Relaxed structures: Co

In pure Co, every Co atom was replaced by V, Mn or Fe. Each began in the structure of Co, and the atoms and the lattice relaxed within its symmetry.

V (Pm-3n), relaxed in r2SCAN (VASP):
{"group": "Pm-3n", "cell": {"a": 4.769}, "sites": [["V", "2a", 0, 0, 0], ["V", "6c", 0, 0.5, 0.25]]}

V (Pm-3n), relaxed in PBEsol (GPAW):
{"group": "Pm-3n", "cell": {"a": 4.742}, "sites": [["V", "2a", 0, 0, 0], ["V", "6c", 0, 0.5, 0.25]]}

Mn (Pm-3n), relaxed in r2SCAN (VASP):
{"group": "Pm-3n", "cell": {"a": 4.38}, "sites": [["Mn", "2a", 0, 0, 0], ["Mn", "6c", 0, 0.5, 0.25]]}

Fe (Pm-3n), spin-polarized, relaxed in PBEsol (GPAW):
{"group": "Pm-3n", "cell": {"a": 4.457}, "sites": [["Fe", "2a", 0, 0, 0], ["Fe", "6c", 0, 0.5, 0.25]]}
